Cubic Bi3AlN4 from first principles

This crystal was modelled from Y3ScN4 (P-43m; itself made from GaAl3N4 by substitution) by replacing Sc by Al, then replacing Y by Bi.

VASP relaxed the cell in PBE, with PBE PAW potentials (N, Al, Bi_d), a 520 eV cutoff, Gaussian smearing of 0.1 eV. A copy was also relaxed with the machine-learned potential PET-MAD-S 1.6.

Computing times, on virtual CPUs of a shared server
Method | k-points | One run
PBE (VASP) | 7×7×7 | not given
SCAN (GPAW) | 7×7×7 | 7.9 min on 8 CPUs
PET-MAD-S 1.6 | n/a | under 1 s on 1 CPU
One run is the wall time to compute the 8-atom cell from scratch, at fixed geometry with those k-points, plus any analysis of its bands, orbitals and charges, which differs between methods.

A machine-learned potential finds that this structure, once disturbed, distorts and gains at least 89 meV per atom. The density of states is a broadened average over interpolated bands, and can be 20% or more from the value at the Fermi level itself.

The crystal is cubic, P-43m (No. 215), with a = 5.258 Å. Its sites are N 4e (0.214, 0.214, 0.786); Al 1a (0, 0, 0); Bi 3c (0, 1/2, 1/2).

Property | Method and value
Formation energy (eV/atom) | PBE gives 0.461, PET-MAD-S 1.6 gives 0.423
Volume per atom (Å³) | PBE gives 18.17, PET-MAD-S 1.6 gives 17.73
Density of states at E_F (states/eV per atom) | PBE gives 0.37
Highest phonon at Γ (cm⁻¹) | PBE gives 530, PET-MAD-S 1.6 gives 586

It has no band gap in PBE. In GPAW, PBE gives a formation energy of 0.506 eV/atom.

At 0 K, PBE finds it unstable against strain. In PBE it is unstable against its elements.